Relaxed structures: InGa3As2Sb2

In InGa3As2Sb2, one Ga atom in 12 (site 2 of 2) was replaced by Al or Cd. All runs used one cell of 32 atoms, in which the atoms and the lattice relaxed.

InGa3As2Sb2 (C2), relaxed in r2SCAN:
{"group": "C2", "cell": {"a": 13.34, "b": 6.018, "c": 6.021, "beta": 116.47}, "sites": [["As", "4c", 0.1299, 0.7389, 0.3921], ["Ga", "2b", 0, 0.524, 0.5], ["Ga", "4c", 0.25, 0.9989, 0.7261], ["In", "2a", 0, 0.9754, 0], ["Sb", "4c", 0.1292, 0.2625, 0.8678]]}

InGa3As2Sb2 (C2), relaxed in r2SCAN0:
{"group": "C2", "cell": {"a": 13.282, "b": 5.974, "c": 5.976, "beta": 116.37}, "sites": [["As", "4c", 0.1297, 0.7392, 0.3916], ["Ga", "2b", 0, 0.5237, 0.5], ["Ga", "4c", 0.25, 0.4989, 0.2737], ["In", "2a", 0, 0.9758, 0], ["Sb", "4c", 0.1291, 0.2622, 0.868]]}

Al substituting for Ga (site 2 of 2) in InGa3As2Sb2 (C2), 1 in 12, relaxed in r2SCAN:
32
Lattice="-2.7105 -6.0189 5.3791 -2.7116 6.019 5.3786 -7.9884 0.0011 -10.6852" pbc="T T T"
Ga -9.341 2.87 -7.994
Ga -6.737 0.009 -6.541
As -8.602 1.572 -6.027
In -10.698 -5.87 -5.306
As -6.096 -1.437 -4.624
Ga -7.96 -3.002 -4.106
Ga -7.96 3.018 -4.108
Sb -10.024 -1.577 -3.212
Sb -10.027 4.439 -3.215
Ga -5.352 -0.143 -2.659
Ga -12.055 2.862 -2.614
Sb -7.382 -4.589 -2.052
Sb -7.379 1.431 -2.054
Ga -9.443 0.008 -1.16
As -4.603 -1.435 -0.69
As -11.308 1.571 -0.647
In -6.704 -2.859 0.035
In -6.706 3.158 0.04
As -2.099 1.574 0.722
As -8.805 -1.437 0.759
Al -3.959 0.008 1.221
Sb -6.031 -4.588 2.126
Sb -6.033 1.429 2.132
Ga -8.064 -0.142 2.729
Sb -3.385 -1.586 3.285
Sb -3.385 4.44 3.287
Ga -5.448 -3.002 4.181
Ga -5.453 3.017 4.179
As -7.316 -1.438 4.695
In -2.713 0.143 5.378
As -4.811 1.571 6.099
Ga -6.676 0.008 6.613

Al substituting for Ga (site 2 of 2) in InGa3As2Sb2 (C2), 1 in 12, relaxed in PBEsol:
32
Lattice="-2.7014 -6.0061 5.3668 -2.7018 6.0058 5.3662 -7.9503 0.0007 -10.6556" pbc="T T T"
Ga -9.297 2.863 -7.97
Ga -6.707 0.008 -6.523
As -8.564 1.568 -6.007
As -6.068 -1.435 -4.613
Ga -7.925 -2.996 -4.093
Ga -7.925 3.011 -4.094
Sb -9.979 -1.571 -3.2
Sb -9.983 4.43 -3.203
Ga -5.328 -0.144 -2.652
Ga -12.001 2.853 -2.603
Sb -7.351 -4.578 -2.044
Sb -7.346 1.43 -2.046
Ga -9.401 0.008 -1.153
As -4.585 -1.433 -0.689
As -11.261 1.566 -0.639
In -6.676 -2.855 0.039
In -6.677 3.149 0.043
As -2.087 1.573 0.72
As -8.767 -1.434 0.761
Al -3.942 0.008 1.219
Sb -6.005 -4.578 2.124
Sb -6.008 1.427 2.131
Ga -8.032 -0.143 2.726
Sb -3.373 -1.583 3.279
Sb -3.373 4.431 3.279
Ga -5.429 -2.996 4.173
Ga -5.43 3.01 4.172
As -7.288 -1.435 4.688
In -2.7 -5.861 5.366
In -2.704 0.141 5.364
As -4.792 1.567 6.085
Ga -6.65 0.008 6.599

Al substituting for Ga (site 2 of 2) in InGa3As2Sb2 (C2), 1 in 12, relaxed in HSE06:
32
Lattice="-2.7103 -6.0206 5.3794 -2.7113 6.0206 5.3789 -8.0198 0.0012 -10.7021" pbc="T T T"
Ga -9.373 2.872 -8.011
Ga -6.758 0.009 -6.556
As -8.632 1.569 -6.039
As -6.111 -1.441 -4.636
Ga -7.985 -3.002 -4.117
Ga -7.985 3.019 -4.118
Sb -10.052 -1.575 -3.231
Sb -10.054 4.443 -3.232
Ga -5.367 -0.14 -2.666
Ga -12.086 2.867 -2.631
Sb -7.4 -4.586 -2.06
Sb -7.398 1.435 -2.062
Ga -9.466 0.008 -1.175
As -4.618 -1.437 -0.693
As -11.341 1.568 -0.659
In -6.719 -2.863 0.028
In -6.721 3.154 0.032
As -8.82 -1.44 0.747
As -2.101 1.57 0.719
Al -3.968 0.008 1.22
Sb -6.042 -4.587 2.118
Sb -6.042 1.431 2.123
Ga -8.078 -0.139 2.72
Sb -3.39 -1.582 3.284
Sb -3.389 4.444 3.288
Ga -5.455 -3.003 4.176
Ga -5.459 3.018 4.174
As -7.331 -1.442 4.691
In -2.71 -5.877 5.38
In -2.713 0.14 5.377
As -4.811 1.569 6.095
Ga -6.685 0.008 6.611

Al substituting for Ga (site 2 of 2) in InGa3As2Sb2 (C2), 1 in 12, relaxed in r2SCAN0:
32
Lattice="-2.691 -5.9763 5.3393 -2.6917 5.9763 5.3389 -7.9696 0.0008 -10.6262" pbc="T T T"
Ga -9.312 2.851 -7.954
Ga -6.717 0.008 -6.51
As -8.576 1.559 -5.998
As -6.074 -1.43 -4.605
Ga -7.933 -2.981 -4.09
Ga -7.933 2.996 -4.091
Sb -9.985 -1.563 -3.208
Sb -9.989 4.409 -3.211
Ga -5.333 -0.141 -2.65
Ga -12.006 2.843 -2.615
Sb -7.354 -4.555 -2.048
Sb -7.349 1.423 -2.049
Ga -9.402 0.008 -1.167
As -4.589 -1.428 -0.693
As -11.262 1.557 -0.658
In -6.675 -2.843 0.026
In -6.677 3.133 0.03
As -8.763 -1.429 0.74
As -2.084 1.563 0.713
Al -3.941 0.008 1.209
Sb -6.002 -4.554 2.102
Sb -6.005 1.421 2.108
Ga -8.026 -0.14 2.699
Sb -3.365 -1.574 3.262
Sb -3.366 4.41 3.262
Ga -5.418 -2.981 4.145
Ga -5.422 2.995 4.143
As -7.28 -1.43 4.655
In -2.689 -5.832 5.339
In -2.694 0.141 5.338
As -4.779 1.558 6.05
Ga -6.638 0.008 6.56

Cd substituting for Ga (site 2 of 2) in InGa3As2Sb2 (C2), 1 in 12, relaxed in r2SCAN:
32
Lattice="-2.7216 -6.0215 5.3747 -2.7018 6.0254 5.389 -8.08 -0.0256 -10.7365" pbc="T T T"
Ga -9.399 2.902 -8.038
Ga -6.87 -0.019 -6.616
As -8.705 1.568 -6.065
In -10.771 -5.879 -5.389
As -6.186 -1.445 -4.708
Ga -8.035 -3.023 -4.147
Ga -8.028 2.999 -4.133
Sb -10.127 4.411 -3.279
Sb -10.066 -1.558 -3.214
Ga -5.399 -0.189 -2.73
Ga -12.144 2.82 -2.64
Sb -7.507 -4.637 -2.09
Sb -7.392 1.426 -2.078
Ga -9.444 -0.002 -1.162
As -4.711 -1.518 -0.803
As -11.333 1.537 -0.684
In -6.77 -2.922 -0.003
In -6.751 3.157 0.037
As -1.985 1.658 0.721
As -8.853 -1.468 0.753
Cd -3.963 0.014 1.167
Sb -6.071 -4.602 2.13
Sb -6.139 1.441 2.142
Ga -8.138 -0.151 2.73
Sb -3.369 -1.616 3.338
Sb -3.409 4.44 3.297
Ga -5.453 -2.997 4.187
Ga -5.505 3.003 4.164
As -7.348 -1.447 4.696
In -2.723 0.141 5.399
As -4.836 1.575 6.103
Ga -6.705 0.006 6.615

Cd substituting for Ga (site 2 of 2) in InGa3As2Sb2 (C2), 1 in 12, relaxed in PBEsol:
32
Lattice="-2.7109 -6.0005 5.3557 -2.6916 6.0036 5.3688 -8.0422 -0.0244 -10.6941" pbc="T T T"
Ga -9.357 2.892 -8.005
Ga -6.843 -0.017 -6.592
As -8.67 1.563 -6.039
In -10.724 -5.857 -5.367
As -6.156 -1.439 -4.691
Ga -7.999 -3.01 -4.13
Ga -7.993 2.989 -4.115
Sb -10.084 4.396 -3.267
Sb -10.02 -1.552 -3.198
Ga -5.373 -0.19 -2.718
Ga -12.092 2.81 -2.627
Sb -7.474 -4.62 -2.082
Sb -7.357 1.423 -2.067
Ga -9.399 -0.001 -1.154
As -4.689 -1.506 -0.787
As -11.284 1.531 -0.679
In -6.74 -2.916 -0.002
In -6.72 3.146 0.04
As -1.985 1.645 0.719
As -8.811 -1.466 0.753
Cd -3.946 0.016 1.165
Sb -6.044 -4.585 2.127
Sb -6.104 1.432 2.133
Ga -8.102 -0.151 2.722
Sb -3.359 -1.604 3.317
Sb -3.398 4.424 3.284
Ga -5.484 2.994 4.149
Ga -5.429 -2.984 4.174
As -7.318 -1.442 4.681
In -2.714 0.137 5.38
As -4.816 1.569 6.079
Ga -6.677 0.007 6.591

Cd substituting for Ga (site 2 of 2) in InGa3As2Sb2 (C2), 1 in 12, relaxed in HSE06:
32
Lattice="-2.7302 -6.0312 5.3953 -2.6958 6.0287 5.4098 -8.0697 -0.0357 -10.7706" pbc="T T T"
Ga -9.384 2.891 -8.063
Ga -6.854 -0.033 -6.64
As -8.696 1.556 -6.08
In -10.773 -5.9 -5.402
In -10.79 0.096 -5.349
As -6.175 -1.46 -4.721
Ga -8.031 -3.038 -4.161
Ga -8.018 2.989 -4.146
Sb -10.115 4.41 -3.288
Sb -10.061 -1.571 -3.22
Ga -5.393 -0.196 -2.742
Ga -12.134 2.816 -2.646
Sb -7.504 -4.642 -2.093
Sb -7.389 1.424 -2.079
Ga -9.44 -0.015 -1.165
As -4.714 -1.52 -0.803
As -11.334 1.528 -0.68
In -6.765 -2.938 -0.004
In -6.736 3.14 0.039
As -1.99 1.653 0.729
As -8.848 -1.482 0.759
Cd -3.964 0.004 1.173
Sb -6.077 -4.605 2.141
Sb -6.139 1.44 2.159
Ga -8.132 -0.166 2.742
Sb -3.403 4.449 3.315
Sb -3.377 -1.608 3.357
Ga -5.445 -3.008 4.208
Ga -5.497 2.998 4.181
As -7.354 -1.46 4.719
As -4.83 1.571 6.131
Ga -6.707 -0.003 6.641
